Relaxed structures: CdHgAs4

Superlattices of CdHgAs4 and CdHgP4 were built with (100) interfaces. Each has n planes of As and then n of P, and n was varied. Indices refer to the conventional cell of the ordered crystal (F222). On the tetragonal axes of the simpler crystal in which Cd and Hg aren't told apart, (100) is of the type {001}. Each stands free: its atoms and lattice relaxed, so the two kinds of layer share one in-plane lattice. The two pure crystals are given unstrained, in the same structure.

CdHgAs2P2 (C2), 1 + 1 superlattice, relaxed in PBEsol (VASP):
{"group": "C2", "cell": {"a": 11.045, "b": 4.581, "c": 7.546, "beta": 132.92}, "sites": [["As", "4c", 0.2496, 0.8755, 0.8044], ["Cd", "2a", 0, 0.9904, 0], ["Hg", "2b", 0, 0.263, 0.5], ["P", "4c", 0.0769, 0.6228, 0.8277]]}

CdHgAs2P2 (C222), 2 + 2 superlattice, relaxed in PBEsol (VASP):
{"group": "C222", "cell": {"a": 11.051, "b": 11.079, "c": 4.583}, "sites": [["As", "8l", 0.1581, 0.4031, 0.8735], ["Cd", "2a", 0, 0, 0], ["Cd", "2c", 0, 0.5, 0.5], ["Hg", "4k", 0.25, 0.25, 0.2751], ["P", "8l", 0.1583, 0.0859, 0.6196]]}

CdHgP4 (F222), relaxed in PBEsol (VASP):
{"group": "F222", "cell": {"a": 4.451, "b": 10.837, "c": 10.843}, "sites": [["Cd", "4a", 0, 0, 0], ["Hg", "4c", 0.25, 0.25, 0.25], ["P", "16k", 0.1234, 0.1623, 0.5877]]}
